Relaxed structures: KO3Cl

In KO3Cl, every K atom was replaced by Na or Cs. Each began in the structure of KO3Cl, and the atoms and the lattice relaxed within its symmetry.

KO3Cl (P21/m), relaxed in rSCAN (VASP):
{"group": "P2_1/m", "cell": {"a": 4.617, "b": 5.541, "c": 6.84, "beta": 107.77}, "sites": [["Cl", "2e", 0.0535, 0.75, 0.1718], ["K", "2e", 0.3503, 0.75, 0.7092], ["O", "2e", 0.2835, 0.25, 0.8822], ["O", "4f", 0.162, 0.535, 0.3032]]}

NaO3Cl (P21/m), relaxed in rSCAN (VASP):
{"group": "P2_1/m", "cell": {"a": 4.168, "b": 5.278, "c": 6.37, "beta": 106.97}, "sites": [["Cl", "2e", 0.1254, 0.25, 0.17], ["Na", "2e", 0.3352, 0.25, 0.6911], ["O", "2e", 0.4195, 0.25, 0.085], ["O", "4f", 0.1617, 0.0246, 0.3162]]}

CsO3Cl (P21/m), relaxed in LDA (CP2K):
{"group": "P2_1/m", "cell": {"a": 5.068, "b": 5.854, "c": 6.993, "beta": 106.27}, "sites": [["Cl", "2e", 0.0438, 0.75, 0.1546], ["Cs", "2e", 0.3438, 0.75, 0.7125], ["O", "2e", 0.2604, 0.25, 0.8695], ["O", "4f", 0.1598, 0.5432, 0.277]]}
